Relaxed structures: Cd3Zn2SeTe4

Films of Cd3Zn2SeTe4 were cut with (010) or (100) faces. Each has the bulk's composition, and bare surfaces. Indices refer to the conventional cell of the ordered crystal (Imm2). The in-plane lattice was held at the bulk's, and all atoms relaxed.

Cd3Zn2SeTe4 (Imm2), relaxed in PBEsol:
{"group": "Imm2", "cell": {"a": 4.393, "b": 4.412, "c": 31.281}, "sites": [["Cd", "2b", 0, 0.5, 0.006], ["Cd", "2b", 0, 0.5, 0.1939], ["Cd", "2b", 0, 0.5, 0.803], ["Se", "2a", 0, 0, 0.0534], ["Te", "2a", 0, 0, 0.2482], ["Te", "2a", 0, 0, 0.4511], ["Te", "2a", 0, 0, 0.639], ["Te", "2a", 0, 0, 0.8577], ["Zn", "2b", 0, 0.5, 0.4046], ["Zn", "2b", 0, 0.5, 0.593]]}

Cd3Zn2SeTe4 (Imm2), relaxed in r2SCAN:
{"group": "Imm2", "cell": {"a": 4.43, "b": 4.45, "c": 31.609}, "sites": [["Cd", "2b", 0, 0.5, 0.0061], ["Cd", "2b", 0, 0.5, 0.1938], ["Cd", "2b", 0, 0.5, 0.8031], ["Se", "2a", 0, 0, 0.0534], ["Te", "2a", 0, 0, 0.2482], ["Te", "2a", 0, 0, 0.4511], ["Te", "2a", 0, 0, 0.6388], ["Te", "2a", 0, 0, 0.8578], ["Zn", "2b", 0, 0.5, 0.4048], ["Zn", "2b", 0, 0.5, 0.5929]]}

The (010) surface of Cd3Zn2SeTe4 (Imm2), 8.8 Å film, relaxed in HSE06:
40
Lattice="4.445 0 0 0 31.6611 0 0 0 19.6187" pbc="T T F"
Te 0 7.858 6.061
Te 0 27.202 6.212
Te 0 14.311 6.276
Te 0 20.233 6.295
Se 0 1.742 6.402
Cd 2.222 9.245 6.928
Zn 2.222 2.704 7.012
Zn 2.222 28.323 7.038
Cd 2.222 15.691 7.145
Cd 2.222 21.665 7.078
Cd 0 6.373 8.428
Zn 0 12.885 8.476
Cd 0 25.587 8.508
Cd 0 0.275 8.582
Zn 0 18.965 8.594
Te 2.222 11.369 8.707
Te 2.222 4.639 8.768
Se 2.222 17.677 8.819
Te 2.222 23.843 8.79
Te 2.222 30.197 8.851
Se 0 1.846 10.799
Te 0 8.012 10.829
Te 0 14.366 10.768
Te 0 20.469 10.85
Te 0 27.2 10.912
Zn 2.222 3.134 11.024
Cd 2.222 16.106 11.036
Cd 2.222 9.756 11.111
Zn 2.222 28.715 11.143
Cd 2.222 22.203 11.191
Cd 0 5.834 12.541
Cd 0 31.522 12.474
Zn 0 12.492 12.581
Zn 0 18.534 12.607
Cd 0 25.076 12.69
Se 2.222 17.572 13.217
Te 2.222 4.402 13.323
Te 2.222 30.141 13.343
Te 2.222 11.371 13.406
Te 2.222 23.689 13.557

The (010) surface of Cd3Zn2SeTe4 (Imm2), 8.8 Å film, relaxed in PBEsol:
40
Lattice="4.3927 0 0 0 31.2811 0 0 0 19.6187" pbc="T T F"
Te 0 7.748 6.095
Te 0 26.885 6.223
Te 0 14.124 6.303
Te 0 19.974 6.308
Se 0 1.714 6.421
Cd 2.196 9.109 7.009
Zn 2.196 2.653 7.077
Cd 2.196 21.388 7.135
Zn 2.196 27.975 7.085
Cd 2.196 15.483 7.214
Cd 0 6.308 8.459
Zn 0 12.738 8.495
Cd 0 25.304 8.511
Cd 0 0.286 8.603
Zn 0 18.75 8.597
Te 2.196 11.247 8.733
Te 2.196 4.586 8.8
Se 2.196 17.487 8.832
Te 2.196 23.572 8.798
Te 2.196 29.838 8.872
Te 0 14.198 10.747
Se 0 1.847 10.787
Te 0 7.932 10.821
Te 0 20.226 10.819
Te 0 26.888 10.885
Zn 2.196 3.109 11.022
Cd 2.196 15.927 11.016
Cd 2.196 9.664 11.107
Zn 2.196 28.379 11.124
Cd 2.196 21.949 11.159
Cd 0 31.124 12.405
Cd 0 5.747 12.484
Zn 0 12.334 12.534
Zn 0 18.293 12.542
Cd 0 24.75 12.61
Se 2.196 17.355 13.198
Te 2.196 4.334 13.311
Te 2.196 29.764 13.316
Te 2.196 11.245 13.395
Te 2.196 23.389 13.524

The (010) surface of Cd3Zn2SeTe4 (Imm2), 8.8 Å film, relaxed in r2SCAN:
40
Lattice="4.4297 0 0 0 31.6108 0 0 0 19.6187" pbc="T T F"
Te 0 7.833 6.063
Te 0 27.186 6.211
Te 0 14.276 6.281
Te 0 20.174 6.298
Se 0 1.753 6.406
Zn 2.215 2.691 7.043
Cd 2.215 9.212 6.964
Cd 2.215 21.603 7.112
Zn 2.215 28.279 7.061
Cd 2.215 15.653 7.176
Cd 0 6.369 8.44
Zn 0 12.872 8.48
Cd 0 25.57 8.506
Cd 0 0.287 8.586
Zn 0 18.933 8.595
Te 2.215 11.364 8.708
Te 2.215 4.625 8.784
Se 2.215 17.66 8.822
Te 2.215 23.814 8.783
Te 2.215 30.15 8.859
Se 0 1.854 10.796
Te 0 8.008 10.835
Te 0 14.344 10.759
Te 0 20.43 10.835
Te 0 27.17 10.911
Zn 2.215 3.128 11.024
Cd 2.215 16.092 11.033
Cd 2.215 9.765 11.113
Zn 2.215 28.677 11.139
Cd 2.215 22.174 11.179
Cd 0 31.459 12.443
Cd 0 5.798 12.507
Zn 0 12.474 12.558
Zn 0 18.496 12.576
Cd 0 25.017 12.654
Se 2.215 17.558 13.213
Te 2.215 4.369 13.321
Te 2.215 30.082 13.338
Te 2.215 11.38 13.408
Te 2.215 23.638 13.556

The (100) surface of Cd3Zn2SeTe4 (Imm2), 8.8 Å film, relaxed in HSE06:
40
Lattice="31.6611 0 0 0 4.4631 0 0 0 19.5898" pbc="T T F"
Te 11.055 0 5.868
Se 17.678 0 6.094
Te 24.079 0 6.244
Te 3.964 0 6.484
Cd 16.422 2.232 6.592
Te 30.136 0 6.709
Cd 9.696 2.232 6.755
Cd 22.616 2.232 6.954
Zn 2.995 2.232 7.479
Zn 28.989 2.232 7.493
Zn 12.586 0 8.003
Te 14.102 2.232 8.133
Zn 18.836 0 8.237
Cd 5.887 0 8.523
Te 20.33 2.232 8.522
Te 7.642 2.232 8.618
Cd 25.336 0 8.743
Cd 31.596 0 9.106
Te 27.041 2.232 9.227
Se 1.457 2.232 9.347
Se 17.287 0 10.243
Te 11.211 0 10.363
Cd 15.765 2.232 10.484
Cd 9.506 2.232 10.846
Te 23.473 0 10.972
Te 4.499 0 11.068
Cd 21.718 2.232 11.067
Zn 3.006 2.232 11.353
Te 29.932 0 11.457
Zn 28.416 2.232 11.586
Zn 13.159 0 12.096
Zn 18.825 0 12.11
Cd 6.785 0 12.636
Cd 25.526 0 12.835
Te 14.305 2.232 12.881
Cd 0.591 0 12.998
Te 19.794 2.232 13.106
Te 8.249 2.232 13.346
Se 1.848 2.232 13.496
Te 26.885 2.232 13.721

The (100) surface of Cd3Zn2SeTe4 (Imm2), 8.8 Å film, relaxed in PBEsol:
40
Lattice="31.2811 0 0 0 4.412 0 0 0 19.5898" pbc="T T F"
Te 10.922 0 5.886
Se 17.492 0 6.109
Te 23.819 0 6.278
Te 3.889 0 6.504
Te 29.785 0 6.744
Cd 16.246 2.206 6.661
Cd 9.588 2.206 6.817
Cd 22.375 2.206 7.034
Zn 2.958 2.206 7.529
Zn 28.664 2.206 7.56
Zn 12.421 0 8.008
Te 13.912 2.206 8.135
Zn 18.61 0 8.245
Cd 5.787 0 8.533
Te 20.076 2.206 8.539
Te 7.53 2.206 8.635
Cd 25.028 0 8.773
Cd 31.202 0 9.138
Te 26.719 2.206 9.259
Se 1.432 2.206 9.378
Se 17.073 0 10.212
Te 11.078 0 10.331
Cd 15.561 2.206 10.452
Cd 9.388 2.206 10.817
Te 23.17 0 10.954
Te 4.435 0 11.051
Cd 21.428 2.206 11.056
Zn 2.969 2.206 11.345
Te 29.553 0 11.454
Zn 28.061 2.206 11.582
Zn 13.024 0 12.03
Zn 18.598 0 12.061
Cd 6.734 0 12.556
Cd 25.228 0 12.773
Te 14.144 2.206 12.846
Cd 0.606 0 12.929
Te 19.53 2.206 13.086
Te 8.178 2.206 13.312
Se 1.851 2.206 13.481
Te 26.562 2.206 13.704

The (100) surface of Cd3Zn2SeTe4 (Imm2), 8.8 Å film, relaxed in r2SCAN:
40
Lattice="31.6108 0 0 0 4.4501 0 0 0 19.5898" pbc="T T F"
Te 11.047 0 5.874
Se 17.671 0 6.097
Te 24.061 0 6.246
Te 3.913 0 6.493
Cd 16.42 2.225 6.626
Te 30.083 0 6.723
Cd 9.698 2.225 6.793
Cd 22.603 2.225 6.992
Zn 2.977 2.225 7.507
Zn 28.959 2.225 7.528
Zn 12.564 0 8.003
Te 14.07 2.225 8.12
Zn 18.807 0 8.235
Cd 5.847 0 8.525
Te 20.288 2.225 8.516
Te 7.613 2.225 8.62
Cd 25.294 0 8.754
Cd 31.537 0 9.124
Te 27.008 2.225 9.242
Se 1.454 2.225 9.37
Se 17.259 0 10.22
Te 11.203 0 10.348
Cd 15.731 2.225 10.466
Cd 9.488 2.225 10.835
Te 23.418 0 10.97
Te 4.482 0 11.074
Cd 21.652 2.225 11.065
Zn 3.002 2.225 11.355
Te 29.876 0 11.47
Zn 28.37 2.225 11.587
Zn 13.154 0 12.062
Zn 18.782 0 12.082
Cd 6.797 0 12.598
Cd 25.503 0 12.797
Te 14.278 2.225 12.867
Cd 0.614 0 12.964
Te 19.719 2.225 13.097
Te 8.255 2.225 13.344
Se 1.866 2.225 13.492
Te 26.853 2.225 13.716
